Relaxed structures: Sc15WSi32

A second W atom was put on Sc sites at different distances from the first, in W-doped ScSi2. All runs used one cell of 48 atoms, in which the atoms and the lattice relaxed.

Sc15WSi32 (P1), relaxed in r2SCAN:
48
Lattice="-0.0001 -7.3411 -0.0003 7.361 0.0001 0 -1.8403 -1.8346 14.7237" pbc="T T T"
Si 0.004 -7.343 0.03
Si 3.678 -7.341 0.026
Si 5.522 -5.505 0.004
Si 0.001 -3.673 0.026
Si 3.679 -3.671 0.024
Si 1.841 -1.836 0.031
Si 5.521 -1.837 0.028
Si 1.841 -5.507 0.066
Sc 1.84 -7.374 2.229
Sc 5.521 -7.325 2.173
Sc 5.522 -3.686 2.171
Sc 1.839 -3.638 2.228
Si -0.022 -5.506 2.916
Si 3.702 -5.505 2.908
Si -0.058 -1.835 3.021
Si 3.74 -1.836 3.015
Si -0.053 -7.285 4.486
Si 3.735 -7.284 4.478
Si -0.053 -3.727 4.484
Si 3.735 -3.727 4.478
Sc 1.842 -5.505 5.17
Sc 1.843 -1.835 5.188
Sc 5.519 -1.835 5.217
W 5.521 -5.505 5.264
Si 1.841 -7.34 7.3
Si 5.521 -7.297 7.294
Si -0.039 -5.504 7.288
Si 3.717 -5.505 7.285
Si 1.838 -3.668 7.301
Si 5.521 -3.713 7.295
Si -0.004 -1.835 7.309
Si 3.681 -1.834 7.307
Sc 0 -7.338 9.454
Sc 3.68 -7.338 9.459
Sc 0 -3.673 9.456
Sc 3.68 -3.673 9.458
Si 1.841 -5.505 10.302
Si 5.519 -5.505 10.325
Si 1.841 -1.834 10.31
Si 5.519 -1.834 10.283
Si -0.006 -1.834 11.75
Si 0.004 -5.506 11.769
Si 3.676 -5.508 11.774
Si 3.686 -1.833 11.755
Sc 1.834 -7.346 12.58
Sc 5.525 -7.342 12.582
Sc 1.835 -3.665 12.583
Sc 5.526 -3.669 12.584

Sc15WSi32 (P1), relaxed in PBEsol:
48
Lattice="-0.0007 -7.3274 -0.0008 7.3414 0.0007 0.0003 -1.835 -1.8305 14.2575" pbc="T T T"
Si 3.669 -7.328 0.02
Si 5.508 -5.495 0.001
Si -0.001 -3.663 0.019
Si 3.67 -3.662 0.016
Si 1.834 -1.832 0.02
Si 5.506 -1.833 0.021
Si 0.001 -0.003 0.023
Si 1.835 -5.496 0.054
Sc 5.506 -7.308 2.123
Sc 5.507 -3.683 2.123
Sc 1.835 -7.353 2.173
Sc 1.834 -3.637 2.173
Si 3.685 -5.494 2.745
Si -0.015 -5.496 2.753
Si -0.051 -1.831 2.833
Si 3.723 -1.832 2.828
Si -0.046 -7.28 4.373
Si 3.717 -7.279 4.367
Si -0.045 -3.71 4.373
Si 3.717 -3.711 4.367
Sc 1.837 -5.495 4.986
Sc 1.838 -1.832 5.001
Sc 5.505 -1.831 5.021
W 5.506 -5.494 5.077
Si 1.833 -7.325 7.082
Si 5.506 -7.294 7.082
Si -0.035 -5.494 7.08
Si 3.704 -5.494 7.078
Si 1.834 -3.661 7.084
Si 5.505 -3.694 7.085
Si -0.006 -1.83 7.087
Si 3.673 -1.83 7.085
Sc 0 -7.324 9.197
Sc 3.669 -7.324 9.201
Sc 0 -3.665 9.196
Sc 3.67 -3.665 9.202
Si 1.837 -5.494 9.929
Si 5.504 -5.493 9.948
Si 1.837 -1.83 9.938
Si 5.504 -1.83 9.916
Si -0.003 -1.832 11.445
Si 0.003 -5.493 11.458
Si 3.667 -5.497 11.469
Si 3.674 -1.828 11.456
Sc 1.828 -7.331 12.157
Sc 5.513 -7.325 12.156
Sc 1.829 -3.657 12.158
Sc 5.513 -3.663 12.157

Sc7WSi16 (P-1), close pair, relaxed in r2SCAN:
{"group": "P-1", "cell": {"a": 7.306, "b": 7.329, "c": 14.846, "alpha": 97.08, "beta": 97.09, "gamma": 90.01}, "sites": [["Sc", "2i", 0.0987, 0.4755, 0.4016], ["Sc", "2i", 0.1019, 0.9744, 0.3979], ["Sc", "2i", 0.2227, 0.3485, 0.892], ["Sc", "2i", 0.2228, 0.8474, 0.8919], ["Sc", "2i", 0.2769, 0.6513, 0.1076], ["Sc", "2i", 0.2772, 0.1526, 0.108], ["Sc", "2i", 0.3962, 0.5244, 0.5976], ["Si", "2i", 0.0121, 0.3865, 0.0488], ["Si", "2i", 0.0128, 0.8883, 0.0505], ["Si", "2i", 0.064, 0.1888, 0.2551], ["Si", "2i", 0.0642, 0.6892, 0.2552], ["Si", "2i", 0.1444, 0.7753, 0.5509], ["Si", "2i", 0.1446, 0.2501, 0.5509], ["Si", "2i", 0.1849, 0.5612, 0.7442], ["Si", "2i", 0.1923, 0.0614, 0.7446], ["Si", "2i", 0.3143, 0.4393, 0.2573], ["Si", "2i", 0.3188, 0.9384, 0.2543], ["Si", "2i", 0.3675, 0.2258, 0.4439], ["Si", "2i", 0.3676, 0.746, 0.444], ["Si", "2i", 0.4359, 0.814, 0.7439], ["Si", "2i", 0.436, 0.3079, 0.7439], ["Si", "2i", 0.4874, 0.6121, 0.9498], ["Si", "2i", 0.4876, 0.1131, 0.9509], ["W", "2i", 0.401, 0.0268, 0.6071]]}

Sc7WSi16 (P-1), close pair, relaxed in PBEsol:
{"group": "P-1", "cell": {"a": 7.292, "b": 7.299, "c": 14.457, "alpha": 97.25, "beta": 97.23, "gamma": 90.02}, "sites": [["Sc", "2i", 0.0989, 0.4756, 0.4022], ["Sc", "2i", 0.1028, 0.9748, 0.3992], ["Sc", "2i", 0.2235, 0.3489, 0.8944], ["Sc", "2i", 0.2237, 0.8483, 0.8944], ["Sc", "2i", 0.2762, 0.6506, 0.1052], ["Sc", "2i", 0.2765, 0.152, 0.1053], ["Sc", "2i", 0.3969, 0.5245, 0.5972], ["Si", "2i", 0.0128, 0.3876, 0.0524], ["Si", "2i", 0.0136, 0.889, 0.0538], ["Si", "2i", 0.0632, 0.1879, 0.2541], ["Si", "2i", 0.0635, 0.6894, 0.2542], ["Si", "2i", 0.1443, 0.7744, 0.5546], ["Si", "2i", 0.1443, 0.253, 0.5547], ["Si", "2i", 0.1856, 0.5614, 0.7454], ["Si", "2i", 0.1913, 0.0616, 0.7461], ["Si", "2i", 0.3137, 0.439, 0.256], ["Si", "2i", 0.3166, 0.9382, 0.2528], ["Si", "2i", 0.3656, 0.7428, 0.4412], ["Si", "2i", 0.3656, 0.2276, 0.4414], ["Si", "2i", 0.4369, 0.814, 0.7457], ["Si", "2i", 0.4369, 0.3087, 0.7456], ["Si", "2i", 0.4864, 0.6115, 0.9465], ["Si", "2i", 0.4869, 0.1119, 0.9472], ["W", "2i", 0.4026, 0.0264, 0.6056]]}

Sc7WSi16 (C2), middle pair, relaxed in r2SCAN:
{"group": "C2", "cell": {"a": 10.348, "b": 10.363, "c": 14.786, "beta": 100.12}, "sites": [["Sc", "4c", 0.0882, 0.7503, 0.355], ["Sc", "4c", 0.0887, 0.6227, 0.849], ["Sc", "4c", 0.0893, 0.1241, 0.8529], ["Sc", "4c", 0.0896, 0.25, 0.3577], ["Sc", "4c", 0.1611, 0.5002, 0.6441], ["Sc", "4c", 0.1624, 0.3764, 0.1472], ["Sc", "4c", 0.1648, 0.8767, 0.151], ["Si", "2a", 0, 0.25, 0], ["Si", "2a", 0, 0.5009, 0], ["Si", "2a", 0, 0.7504, 0], ["Si", "2a", 0, 0.9993, 0], ["Si", "2b", 0, 0.1229, 0.5], ["Si", "2b", 0, 0.374, 0.5], ["Si", "2b", 0, 0.6256, 0.5], ["Si", "2b", 0, 0.8762, 0.5], ["Si", "4c", 0.0692, 0.9995, 0.3051], ["Si", "4c", 0.0699, 0.3711, 0.794], ["Si", "4c", 0.0768, 0.8762, 0.8024], ["Si", "4c", 0.0837, 0.5002, 0.3057], ["Si", "4c", 0.1725, 0.1288, 0.2052], ["Si", "4c", 0.1729, 0.7572, 0.6947], ["Si", "4c", 0.1732, 0.2431, 0.6931], ["Si", "4c", 0.1771, 0.6238, 0.1997], ["Si", "4c", 0.2464, 0.879, 0.5003], ["Si", "4c", 0.2467, 0.1211, 0.5008], ["Si", "4c", 0.2495, 0.5, 0.9983], ["Si", "4c", 0.2496, 0.7501, 0.0001], ["W", "4c", 0.1581, 0.9999, 0.6383]]}

Sc7WSi16 (C2), middle pair, relaxed in PBEsol:
{"group": "C2", "cell": {"a": 10.317, "b": 10.33, "c": 14.405, "beta": 100.35}, "sites": [["Sc", "4c", 0.0879, 0.2501, 0.8531], ["Sc", "4c", 0.0881, 0.1233, 0.3483], ["Sc", "4c", 0.0888, 0.75, 0.8549], ["Sc", "4c", 0.0893, 0.6236, 0.3517], ["Sc", "4c", 0.1614, 0.0001, 0.1462], ["Sc", "4c", 0.1633, 0.8766, 0.6483], ["Sc", "4c", 0.1644, 0.3763, 0.6518], ["Si", "2a", 0, 0.1254, 0], ["Si", "2a", 0, 0.3762, 0], ["Si", "2a", 0, 0.6238, 0], ["Si", "2a", 0, 0.874, 0], ["Si", "2b", 0, 0.0006, 0.5], ["Si", "2b", 0, 0.2502, 0.5], ["Si", "2b", 0, 0.4998, 0.5], ["Si", "2b", 0, 0.7501, 0.5], ["Si", "4c", 0.0709, 0.4997, 0.8068], ["Si", "4c", 0.0719, 0.8716, 0.3007], ["Si", "4c", 0.0775, 0.3759, 0.3068], ["Si", "4c", 0.0832, 0.0001, 0.8068], ["Si", "4c", 0.1714, 0.6282, 0.6989], ["Si", "4c", 0.1728, 0.256, 0.1933], ["Si", "4c", 0.1729, 0.7439, 0.1925], ["Si", "4c", 0.175, 0.1243, 0.6942], ["Si", "4c", 0.2468, 0.622, 0.0002], ["Si", "4c", 0.2472, 0.3781, 0], ["Si", "4c", 0.2496, 0, 0.4986], ["Si", "4c", 0.25, 0.2501, 0.5], ["W", "4c", 0.1586, 0.4999, 0.1405]]}

Sc7WSi16 (Cc), far pair, relaxed in r2SCAN:
{"group": "Cc", "cell": {"a": 10.346, "b": 10.348, "c": 14.819, "beta": 100.04}, "sites": [["Sc", "4a", 0.0253, 0.1877, 0.8546], ["Sc", "4a", 0.026, 0.3124, 0.3518], ["Sc", "4a", 0.0993, 0.0619, 0.6438], ["Sc", "4a", 0.101, 0.4396, 0.1474], ["Sc", "4a", 0.2758, 0.4381, 0.8529], ["Sc", "4a", 0.3472, 0.3142, 0.6475], ["Sc", "4a", 0.3478, 0.1865, 0.1436], ["Si", "4a", 0.0071, 0.4378, 0.8048], ["Si", "4a", 0.0209, 0.0631, 0.3035], ["Si", "4a", 0.1099, 0.3087, 0.7044], ["Si", "4a", 0.1131, 0.186, 0.196], ["Si", "4a", 0.1864, 0.3126, 0.9979], ["Si", "4a", 0.1869, 0.4378, 0.4982], ["Si", "4a", 0.1887, 0.1856, 0.4967], ["Si", "4a", 0.1892, 0.0596, 0.9961], ["Si", "4a", 0.2627, 0.3051, 0.3032], ["Si", "4a", 0.264, 0.1808, 0.8053], ["Si", "4a", 0.3602, 0.0605, 0.699], ["Si", "4a", 0.3673, 0.4338, 0.2043], ["Si", "4a", 0.4346, 0.0601, 0.9967], ["Si", "4a", 0.4349, 0.1854, 0.4989], ["Si", "4a", 0.4369, 0.3126, 0.9972], ["Si", "4a", 0.4371, 0.4369, 0.498], ["W", "4a", 0.2776, 0.0629, 0.3583]]}

Sc7WSi16 (Cc), far pair, relaxed in PBEsol:
{"group": "Cc", "cell": {"a": 10.313, "b": 10.316, "c": 14.443, "beta": 100.27}, "sites": [["Sc", "4a", 0.027, 0.314, 0.3507], ["Sc", "4a", 0.0271, 0.1862, 0.8543], ["Sc", "4a", 0.0994, 0.4381, 0.1482], ["Sc", "4a", 0.2739, 0.4392, 0.8509], ["Sc", "4a", 0.2748, 0.0615, 0.354], ["Sc", "4a", 0.3493, 0.3125, 0.6492], ["Sc", "4a", 0.3502, 0.1878, 0.1472], ["Si", "4a", 0.0093, 0.4342, 0.8007], ["Si", "4a", 0.0153, 0.0612, 0.3051], ["Si", "4a", 0.1106, 0.1817, 0.1925], ["Si", "4a", 0.1116, 0.3064, 0.6944], ["Si", "4a", 0.1863, 0.0603, 0.0028], ["Si", "4a", 0.1864, 0.186, 0.5021], ["Si", "4a", 0.188, 0.4377, 0.5015], ["Si", "4a", 0.1885, 0.3121, 0.0019], ["Si", "4a", 0.2633, 0.1864, 0.8074], ["Si", "4a", 0.266, 0.309, 0.3006], ["Si", "4a", 0.3547, 0.0629, 0.694], ["Si", "4a", 0.3664, 0.4378, 0.1932], ["Si", "4a", 0.4374, 0.0631, 0.0017], ["Si", "4a", 0.4379, 0.1875, 0.5022], ["Si", "4a", 0.4393, 0.3139, 0.0002], ["Si", "4a", 0.4398, 0.4394, 0.5021], ["W", "4a", 0.0977, 0.0631, 0.6431]]}
